TbNiB4 (I4/mmm)

The starting structure is Materials Project mp-972467.

VASP relaxed the atoms and the lattice in PBE, with PBE PAW potentials (B, Ni_pv, Tb_3), a 520 eV cutoff, Gaussian smearing of 0.1 eV and 5×5×5 k-points along the computed cell's own vectors. The spins are collinear and spin–orbit coupling is left out, so no moment has an orbital part. An atom's moment is the part within a sphere round it, so the atoms' moments needn't add up to the cell's.

Computing times, on virtual CPUs of a shared Intel Xeon server
Method | k-points | Work | Runs | Total CPU time
PBE (VASP) | 5×5×5 | 1 cell of 24 atoms, relaxed | 4 | 90 min
A total includes any relaxation, mostly from another method's geometry, and further runs for band edges, spin states, other properties or references, whose cells and meshes can differ.

The 4f electrons of Tb are frozen in the core, as in Tb³⁺, so no computed moment includes theirs. By Hund's rules the free ion has 9 μB, from spin and orbit together, and a crystal's field can lower that. The PBE formation energy is against the pure elements, each relaxed by the same method, and has no fitted corrections. In a test on known compounds, such values lay typically 0.05 eV per atom from measured enthalpies, and over 0.18 in one case of ten. It doesn't show whether the crystal is stable against other compounds.

The crystal is tetragonal, I4/mmm (No. 139), with a = 7.544 Å, c = 8.526 Å. These and the sites are of the conventional cell, and the computed one has 24 atoms.

Element | Site | Position | Spin moment in PBE, without the 4f electrons of Tb (μB)
B | 16l | 0.1116, 0.2756, 0 | 0.00
B | 16m | 0.2664, 0.2664, 0.1526 | 0.00
Ni | 8j | 0, 0.2285, 1/2 | 0.00
Tb | 4e | 0, 0, 0.2039 | 0.00
Tb | 4d | 0, 1/2, 1/4 | 0.00

Property | Method and value
Net spin moment of the 24-atom cell, without the 4f electrons of Tb | PBE gives 0.00 μB
Formation energy | PBE gives −0.581 eV/atom
Volume | PBE gives 10.11 Å³ per atom

In PBE the state given has no atom with a moment of 0.1 μB or more, and no gap or one of under 0.1 eV. Its spins started with sizes of 1.5 μB on Ni. The crystal was first relaxed from a start with parallel spins, and two other patterns of signs were then tried at that geometry. Both ended with much the same moments as the first. An order that wasn't tried may lie lower. The relaxation kept the symmetry of the atoms and their starting spins. Any distortions of under 0.02 Å were then averaged out.